Relaxed structures: MgZnO2

Hydrostatic pressure was applied to MgZnO2. The atoms and the lattice relaxed at each pressure.

MgZnO2 (P3m1), at 1.5 GPa, relaxed in PBEsol (VASP):
{"group": "P3m1", "cell": {"a": 3.257, "c": 5.106}, "sites": [["Mg", "1b", "1/3", "2/3", 0.4959], ["O", "1b", "1/3", "2/3", 0.884], ["O", "1c", "2/3", "1/3", 0.3895], ["Zn", "1c", "2/3", "1/3", 0.0026]]}

MgZnO2 (P3m1), at 3 GPa, relaxed in PBEsol (VASP):
{"group": "P3m1", "cell": {"a": 3.248, "c": 5.08}, "sites": [["Mg", "1b", "1/3", "2/3", 0.4956], ["O", "1b", "1/3", "2/3", 0.8842], ["O", "1c", "2/3", "1/3", 0.39], ["Zn", "1c", "2/3", "1/3", 0.0022]]}

MgZnO2 (P3m1), at 6 GPa, relaxed in PBEsol (VASP):
{"group": "P3m1", "cell": {"a": 3.232, "c": 5.028}, "sites": [["Mg", "1b", "1/3", "2/3", 0.4947], ["O", "1b", "1/3", "2/3", 0.8849], ["O", "1c", "2/3", "1/3", 0.3911], ["Zn", "1c", "2/3", "1/3", 0.0013]]}
